Computed properties of Cu7PdNi (Imm2)

This crystal was built from Pd8Ni (I4/mmm) by replacing 87.5% of the Pd by Cu in an ordered pattern.

The geometry is from PBEsol (VASP, 500 eV cutoff) under symmetry constraints. Values from the machine-learned potential MACE-MPA-0 follow a separate relaxation.

Computing times, on virtual CPUs of a shared Intel Xeon server
Method | k-points | One run
PBEsol (VASP) | 8×8×8 | not given
MACE-MPA-0 | n/a | under 1 s on 1 CPU
PBEsol+DMFT (w2dynamics) | 10×10×10 | 6.9 min on 16 CPUs
One run is the wall time to compute the 9-atom cell from scratch, at fixed geometry with those k-points, plus any analysis of its bands, orbitals and charges, which differs between methods. DMFT's k-points and times are for primitive cells, which can have fewer atoms, and one run covers its bands and all the iterations of its loop.

The properties listed below are for a state with no moment on Ni. The density of states is a broadened average over interpolated bands, and can be 20% or more from the value at the Fermi level itself.

The crystal is orthorhombic (Imm2). Its primitive cell in extended XYZ format, in Å:
9
Lattice="-3.8091 3.8192 1.7963 3.8091 -3.8192 1.7963 3.8091 3.8192 -1.7963" pbc="T T T"
Ni 0 7.607 0
Cu 2.575 2.555 0
Cu 1.286 1.233 1.796
Cu 5.043 2.555 0
Cu 2.524 5.052 0
Cu 2.502 0.028 0
Cu 5.117 0.028 0
Cu 0 5.129 0
Pd 0 2.546 0

At 0 K, MACE-MPA-0 finds no imaginary vibration in a supercell of 72 atoms. Its PBEsol energy of mixing from Pd8Ni and Cu8Ni in the I4/mmm structure is −32 meV/atom.

Property | Method and value
Formation energy (eV/atom) | PBEsol gives −0.031, MACE-MPA-0 gives −0.032
Volume per atom (Å³) | PBEsol gives 11.61, MACE-MPA-0 gives 12.31
Bulk modulus (GPa) | MACE-MPA-0 gives 143
Density of states within 0.4 eV of E_F (states/eV per atom) | PBEsol gives 0.45

It has no band gap in PBEsol, and the states at the Fermi level are mainly Cu d and Ni d. Dynamical mean-field theory (PBEsol+DMFT in w2dynamics; U = 8.5 eV and J = 0.93 eV on Ni d) describes the paramagnet at 600 K. Such results depend on U and J. The paramagnet is a Fermi liquid. It has a mass enhancement of 1.3 and no large unscreened d moment.